Relaxed structures: Cs2GeCl5Br

Films of Cs2GeCl5Br with (100) faces were cut to different thicknesses. Each has the bulk's composition, and bare surfaces. Indices refer to the conventional cell of the ordered crystal (I4mm). On the cubic axes of the simpler crystal in which Cl and Br aren't told apart, (100) is of the type {110}. The in-plane lattice was held at the bulk's, and all atoms relaxed.

Cs2GeCl5Br (I4mm), relaxed in HSE06:
{"group": "I4mm", "cell": {"a": 7.537, "c": 10.479}, "sites": [["Br", "2a", 0, 0, 0.5141], ["Cl", "2a", 0, 0, 0.9706], ["Cl", "8c", 0.2167, 0.2167, 0.7506], ["Cs", "4b", 0, 0.5, 0.4998], ["Ge", "2a", 0, 0, 0.7514]]}

Cs2GeCl5Br (I4mm), relaxed in PBEsol:
{"group": "I4mm", "cell": {"a": 7.337, "c": 10.152}, "sites": [["Br", "2a", 0, 0, 0.5063], ["Cl", "2a", 0, 0, 0.9779], ["Cl", "8c", 0.2233, 0.2233, 0.7506], ["Cs", "4b", 0, 0.5, 0], ["Ge", "2a", 0, 0, 0.7512]]}

The (100) surface of Cs2GeCl5Br (I4mm), 3.7 Å film, relaxed in HSE06:
9
Lattice="7.5408 0 0 0 10.485 0 0 0 16.2767" pbc="T T F"
Cl 2.133 7.857 6.503
Cl 5.407 7.857 6.503
Cl 3.77 5.546 8.138
Cs 0 5.642 8.138
Ge 3.77 7.846 8.138
Cs 0 10.089 8.138
Br 3.77 10.35 8.138
Cl 2.133 7.857 9.774
Cl 5.407 7.857 9.774

The (100) surface of Cs2GeCl5Br (I4mm), 3.7 Å film, relaxed in PBEsol:
9
Lattice="7.3373 0 0 0 10.1513 0 0 0 16.2767" pbc="T T F"
Cl 2.031 7.607 6.498
Cl 5.307 7.607 6.498
Cl 3.669 5.292 8.138
Cs 0 5.421 8.138
Ge 3.669 7.597 8.138
Cs 0 9.806 8.138
Br 3.669 10.101 8.138
Cl 2.031 7.607 9.779
Cl 5.307 7.607 9.779

The (100) surface of Cs2GeCl5Br (I4mm), 3.7 Å film, relaxed in r2SCAN:
9
Lattice="7.4343 0 0 0 10.282 0 0 0 16.2767" pbc="T T F"
Cl 2.078 7.704 6.497
Cl 5.356 7.704 6.497
Cl 3.717 5.382 8.138
Cs 0 5.465 8.138
Ge 3.717 7.692 8.138
Cs 0 9.956 8.138
Br 3.717 10.215 8.138
Cl 2.078 7.704 9.78
Cl 5.356 7.704 9.78

The (100) surface of Cs2GeCl5Br (I4mm), 7.3 Å film, relaxed in HSE06:
18
Lattice="7.5408 0 0 0 10.485 0 0 0 19.9457" pbc="T T F"
Cl 2.113 7.812 6.568
Cl 5.428 7.812 6.568
Ge 3.77 7.848 8.125
Br 3.77 10.337 8.078
Cs 0 5.437 8.24
Cl 3.77 5.551 8.23
Cs 0 10.304 8.219
Cl 2.156 7.9 9.84
Cl 5.385 7.9 9.84
Cl 1.615 2.658 10.105
Cl 5.926 2.658 10.105
Cs 3.77 0.194 11.706
Cl 0 0.309 11.716
Cs 3.77 5.062 11.727
Ge 0 2.605 11.82
Br 0 5.095 11.867
Cl 1.657 2.569 13.378
Cl 5.884 2.569 13.378

The (100) surface of Cs2GeCl5Br (I4mm), 7.3 Å film, relaxed in PBEsol:
18
Lattice="7.3373 0 0 0 10.1513 0 0 0 19.9457" pbc="T T F"
Cl 2.006 7.572 6.59
Cl 5.331 7.572 6.59
Ge 3.669 7.6 8.148
Br 3.669 10.088 8.118
Cl 3.669 5.298 8.244
Cs 0 5.238 8.266
Cs 0 9.997 8.26
Cl 2.052 7.64 9.871
Cl 5.285 7.64 9.871
Cl 1.616 2.564 10.074
Cl 5.721 2.564 10.074
Cl 0 0.223 11.701
Cs 3.669 0.162 11.679
Cs 3.669 4.922 11.685
Ge 0 2.524 11.798
Br 0 5.013 11.827
Cl 1.662 2.496 13.356
Cl 5.675 2.496 13.356

The (100) surface of Cs2GeCl5Br (I4mm), 7.3 Å film, relaxed in r2SCAN:
18
Lattice="7.4343 0 0 0 10.282 0 0 0 19.9457" pbc="T T F"
Cl 2.057 7.664 6.554
Cl 5.377 7.664 6.554
Ge 3.717 7.695 8.116
Br 3.717 10.196 8.086
Cs 0 5.289 8.231
Cl 3.717 5.391 8.224
Cs 0 10.144 8.215
Cl 2.092 7.742 9.84
Cl 5.342 7.742 9.84
Cl 1.625 2.601 10.106
Cl 5.809 2.601 10.106
Cs 3.717 0.148 11.715
Cl 0 0.25 11.722
Cs 3.717 5.003 11.731
Ge 0 2.554 11.83
Br 0 5.055 11.86
Cl 1.66 2.523 13.392
Cl 5.774 2.523 13.392

The (100) surface of Cs2GeCl5Br (I4mm), 11.0 Å film, relaxed in HSE06:
27
Lattice="7.5408 0 0 0 10.485 0 0 0 23.6146" pbc="T T F"
Cl 2.116 7.822 6.473
Cl 5.425 7.822 6.473
Ge 3.77 7.844 8.036
Br 3.77 10.335 8.035
Cs 0 5.445 8.149
Cl 3.77 5.548 8.144
Cs 0 10.28 8.202
Cl 2.146 7.883 9.739
Cl 5.395 7.883 9.739
Cl 1.627 2.622 10.167
Cl 5.914 2.622 10.167
Cl 0 0.315 11.807
Ge 0 2.616 11.807
Br 0 5.101 11.807
Cs 3.77 5.287 11.807
Cs 3.77 10.476 11.807
Cl 1.627 2.622 13.447
Cl 5.914 2.622 13.447
Cl 2.146 7.883 13.876
Cl 5.395 7.883 13.876
Cs 0 10.28 15.412
Cs 0 5.445 15.466
Cl 3.77 5.548 15.471
Ge 3.77 7.844 15.579
Br 3.77 10.335 15.579
Cl 2.116 7.822 17.141
Cl 5.425 7.822 17.141

The (100) surface of Cs2GeCl5Br (I4mm), 11.0 Å film, relaxed in PBEsol:
27
Lattice="7.3373 0 0 0 10.1513 0 0 0 23.6146" pbc="T T F"
Cl 2.01 7.578 6.557
Cl 5.328 7.578 6.557
Ge 3.669 7.596 8.122
Br 3.669 10.087 8.13
Cs 0 5.244 8.227
Cl 3.669 5.294 8.225
Cs 0 9.975 8.281
Cl 2.043 7.627 9.831
Cl 5.294 7.627 9.831
Cl 1.632 2.538 10.162
Cl 5.706 2.538 10.162
Cl 0 0.23 11.807
Ge 0 2.536 11.807
Br 0 5.019 11.807
Cs 3.669 5.108 11.807
Cs 3.669 10.146 11.807
Cl 1.632 2.538 13.452
Cl 5.706 2.538 13.452
Cl 2.043 7.627 13.783
Cl 5.294 7.627 13.783
Cs 0 9.975 15.334
Cs 0 5.244 15.387
Cl 3.669 5.294 15.39
Ge 3.669 7.596 15.492
Br 3.669 10.087 15.485
Cl 2.01 7.578 17.058
Cl 5.328 7.578 17.058

The (100) surface of Cs2GeCl5Br (I4mm), 11.0 Å film, relaxed in r2SCAN:
27
Lattice="7.4343 0 0 0 10.282 0 0 0 23.6146" pbc="T T F"
Cl 2.06 7.67 6.5
Cl 5.374 7.67 6.5
Ge 3.717 7.692 8.07
Br 3.717 10.196 8.07
Cs 0 5.293 8.165
Cl 3.717 5.386 8.179
Cs 0 10.119 8.213
Cl 2.085 7.73 9.78
Cl 5.35 7.73 9.78
Cl 1.637 2.571 10.16
Cl 5.798 2.571 10.16
Cl 0 0.259 11.807
Ge 0 2.567 11.807
Br 0 5.06 11.807
Cs 3.717 5.178 11.807
Cs 3.717 10.277 11.807
Cl 1.637 2.571 13.454
Cl 5.798 2.571 13.454
Cl 2.085 7.73 13.835
Cl 5.35 7.73 13.835
Cl 3.717 5.386 15.436
Cs 0 10.119 15.401
Cs 0 5.293 15.45
Ge 3.717 7.692 15.545
Br 3.717 10.196 15.545
Cl 2.06 7.67 17.115
Cl 5.374 7.67 17.115

The (100) surface of Cs2GeCl5Br (I4mm), 14.7 Å film, relaxed in HSE06:
36
Lattice="7.5408 0 0 0 10.485 0 0 0 27.2836" pbc="T T F"
Cl 2.116 7.812 6.437
Cl 5.424 7.812 6.437
Ge 3.77 7.84 8
Br 3.77 10.33 7.988
Cs 0 5.442 8.106
Cl 3.77 5.546 8.116
Cs 0 10.277 8.141
Cl 2.146 7.885 9.704
Cl 5.395 7.885 9.704
Cl 1.624 2.629 10.075
Cl 5.916 2.629 10.075
Cs 3.77 0.001 11.739
Cl 0 0.315 11.723
Ge 0 2.615 11.72
Br 0 5.101 11.752
Cs 3.77 5.27 11.767
Cl 1.637 2.614 13.346
Cl 5.904 2.614 13.346
Cl 2.134 7.857 13.937
Cl 5.407 7.857 13.937
Cs 0 0.027 15.516
Cs 0 5.244 15.544
Br 3.77 10.343 15.532
Cl 3.77 5.558 15.56
Ge 3.77 7.858 15.563
Cl 2.146 7.872 17.209
Cl 5.395 7.872 17.209
Cl 1.624 2.643 17.579
Cl 5.917 2.643 17.579
Cs 3.77 5.034 19.143
Cs 3.77 0.199 19.178
Cl 0 0.303 19.168
Ge 0 2.597 19.284
Br 0 5.087 19.295
Cl 1.654 2.569 20.847
Cl 5.887 2.569 20.847

The (100) surface of Cs2GeCl5Br (I4mm), 14.7 Å film, relaxed in PBEsol:
36
Lattice="7.3373 0 0 0 10.1513 0 0 0 27.2836" pbc="T T F"
Cl 2.01 7.571 6.565
Cl 5.327 7.571 6.565
Ge 3.669 7.592 8.13
Br 3.669 10.082 8.13
Cs 0 5.239 8.232
Cl 3.669 5.292 8.239
Cs 0 9.974 8.275
Cl 2.043 7.627 9.841
Cl 5.295 7.627 9.841
Cl 1.629 2.542 10.132
Cl 5.708 2.542 10.132
Cs 3.669 0.001 11.791
Cl 0 0.23 11.791
Ge 0 2.535 11.784
Br 0 5.019 11.809
Cs 3.669 5.096 11.81
Cl 1.641 2.534 13.414
Cl 5.696 2.534 13.414
Cl 2.028 7.61 13.869
Cl 5.31 7.61 13.869
Cs 0 0.02 15.473
Cs 0 5.076 15.493
Cl 3.669 5.306 15.493
Ge 3.669 7.61 15.499
Br 3.669 10.094 15.475
Cl 2.04 7.618 17.152
Cl 5.298 7.618 17.152
Cl 1.626 2.551 17.442
Cl 5.711 2.551 17.442
Cl 0 0.216 19.045
Cs 3.669 4.899 19.008
Cs 3.669 0.163 19.052
Ge 0 2.516 19.153
Br 0 5.006 19.153
Cl 1.659 2.495 20.719
Cl 5.678 2.495 20.719

The (100) surface of Cs2GeCl5Br (I4mm), 14.7 Å film, relaxed in r2SCAN:
36
Lattice="7.4343 0 0 0 10.282 0 0 0 27.2836" pbc="T T F"
Cl 2.06 7.662 6.485
Cl 5.374 7.662 6.485
Br 3.717 10.19 8.047
Cs 0 5.288 8.149
Ge 3.717 7.686 8.054
Cl 3.717 5.382 8.168
Cs 0 10.117 8.188
Cl 2.085 7.728 9.766
Cl 5.349 7.728 9.766
Cl 1.634 2.575 10.112
Cl 5.8 2.575 10.112
Cs 3.717 0.002 11.763
Cl 0 0.259 11.771
Ge 0 2.567 11.766
Br 0 5.062 11.783
Cs 3.717 5.164 11.792
Cl 1.644 2.57 13.399
Cl 5.79 2.57 13.399
Cl 2.073 7.711 13.885
Cl 5.361 7.711 13.885
Cs 0 0.023 15.492
Cs 0 5.143 15.52
Cl 3.717 5.4 15.513
Ge 3.717 7.708 15.517
Br 3.717 10.203 15.501
Cl 2.083 7.716 17.172
Cl 5.352 7.716 17.172
Cl 1.632 2.587 17.518
Cl 5.802 2.587 17.518
Cs 3.717 0.147 19.135
Cl 0 0.241 19.115
Cs 3.717 4.976 19.096
Ge 0 2.545 19.23
Br 0 5.049 19.237
Cl 1.657 2.521 20.799
Cl 5.777 2.521 20.799
